Ni3Au3Ga2 (Pmmm)

Ni3Au3Ga2 was derived from Ni3Cu3Ga2 (Pmmm) by replacing Cu by Au.

Our DFT code relaxed the cell in r2SCAN, with our DFT code's soft PAW datasets, plane waves to 500 eV, Gaussian smearing of 0.1 eV. A copy was also relaxed with the hybrid HSE06 (our DFT code) and PBEsol (our DFT code).

Computing times, on virtual CPUs of a shared AMD EPYC server
Method | k-points | One run
r2SCAN (our DFT code) | 10×9×5 | 86 s on 1 CPU
r2SCAN (VASP) | 10×9×5 | not given
PBEsol (our DFT code) | 10×9×5 | 52 s on 1 CPU
r2SCAN+rVV10 (our DFT code) | 10×9×5 | 67 s on 4 CPUs
HSE06 (our DFT code) | 8×7×4 | 61 s on 4 CPUs
PBEsol+DMFT (w2dynamics) | 10×10×4 | not given
One run is the wall time to compute the 8-atom cell from scratch, at fixed geometry with those k-points, plus any analysis of its bands, orbitals and charges, which differs between methods. DMFT's k-points and times are for primitive cells, which can have fewer atoms, and one run covers its bands and all the iterations of its loop.

A machine-learned potential finds that this structure, once disturbed, distorts and gains at least 20 meV per atom. The properties listed below are for a state with no moment on Ni. HSE06 tends to make a metal's bands too wide and its moments too large, so a GGA is often nearer to measurement. The density of states is a broadened average over interpolated bands, and can be 20% or more from the value at the Fermi level itself.

The crystal is orthorhombic (Pmmm). Its primitive cell in POSCAR format:
Ni3Au3Ga2
1.0
3.8896 0 0
0 3.7878 0
0 0 7.5679
Ni Au Ga
3 3 2
Direct
0 0 0
0 0 0.5
0.5 0.5 0
0.5 0.5 0.5
0 0.5 0.2385
0 0.5 0.7615
0.5 0 0.2231
0.5 0 0.7769

Formation energy (eV/atom): r2SCAN gives −0.136, HSE06 gives −0.173, PBEsol gives −0.200
Volume per atom (Å³): r2SCAN gives 13.94, HSE06 gives 13.98, PBEsol gives 13.72
Bulk modulus (GPa): r2SCAN gives 170, HSE06 gives 162, PBEsol gives 179
Density of states at E_F (states/eV per atom): r2SCAN gives 0.44, HSE06 gives 0.29, PBEsol gives 0.47
Shear modulus (GPa): r2SCAN gives 43, HSE06 gives 40, PBEsol gives 46
Debye temperature from elasticity (K): r2SCAN gives 250, HSE06 gives 240, PBEsol gives 259

It has no band gap in r2SCAN. It has none in HSE06 either. Dynamical mean-field theory (PBEsol+DMFT in w2dynamics; U = 8.5 eV and J = 0.93 eV on Ni d) describes the paramagnet at 600 K. Such results depend on U and J. The paramagnet is a Fermi liquid. It has a mass enhancement of 1.4 and no large unscreened d moment.

At 0 K, PBEsol finds no imaginary vibration at the zone centre, though the machine-learned potential MACE-MPA-0 finds it unstable, with imaginary vibration in a supercell of 32 atoms (down to 51i cm⁻¹).